Relaxed structures: CsRb3

In CsRb3, one Cs atom in 8 was replaced by K, Sr or Ba. All runs used one cell of 32 atoms, in which the atoms and the lattice relaxed.

CsRb3 (Fm-3m), relaxed in r2SCAN (GPAW):
{"group": "Fm-3m", "cell": {"a": 11.67}, "sites": [["Cs", "4a", 0, 0, 0], ["Rb", "4b", 0, 0, 0.5], ["Rb", "8c", 0.25, 0.25, 0.25]]}

K substituting for Cs in CsRb3 (Fm-3m), 1 in 8, relaxed in PBEsol (GPAW):
{"group": "Fm-3m", "cell": {"a": 22.584}, "sites": [["Cs", "4b", 0, 0, 0.5], ["Cs", "24d", 0, 0.25, 0.25], ["K", "4a", 0, 0, 0], ["Rb", "8c", 0.25, 0.25, 0.25], ["Rb", "24e", 0, 0, 0.251], ["Rb", "32f", 0.1213, 0.1213, 0.1213], ["Rb", "32f", 0.1252, 0.1252, 0.3748]]}

Sr substituting for Cs in CsRb3 (Fm-3m), 1 in 8, relaxed in PBEsol (GPAW):
{"group": "Fm-3m", "cell": {"a": 22.497}, "sites": [["Cs", "4b", 0, 0, 0.5], ["Cs", "24d", 0, 0.25, 0.25], ["Rb", "8c", 0.25, 0.25, 0.25], ["Rb", "24e", 0, 0, 0.2462], ["Rb", "32f", 0.1201, 0.1201, 0.1201], ["Rb", "32f", 0.1245, 0.1245, 0.3755], ["Sr", "4a", 0, 0, 0]]}

Ba substituting for Cs in CsRb3 (Fm-3m), 1 in 8, relaxed in PBEsol (GPAW):
{"group": "Fm-3m", "cell": {"a": 22.522}, "sites": [["Ba", "4a", 0, 0, 0], ["Cs", "4b", 0, 0, 0.5], ["Cs", "24d", 0, 0.25, 0.25], ["Rb", "8c", 0.25, 0.25, 0.25], ["Rb", "24e", 0, 0, 0.2444], ["Rb", "32f", 0.1223, 0.1223, 0.1223], ["Rb", "32f", 0.1245, 0.1245, 0.3755]]}

Ba substituting for Cs in CsRb3 (Fm-3m), 1 in 8, relaxed in r2SCAN (GPAW):
{"group": "Fm-3m", "cell": {"a": 23.194}, "sites": [["Ba", "4a", 0, 0, 0], ["Cs", "4b", 0, 0, 0.5], ["Cs", "24d", 0, 0.25, 0.25], ["Rb", "8c", 0.25, 0.25, 0.25], ["Rb", "24e", 0, 0, 0.2427], ["Rb", "32f", 0.1228, 0.1228, 0.1228], ["Rb", "32f", 0.1241, 0.1241, 0.3759]]}
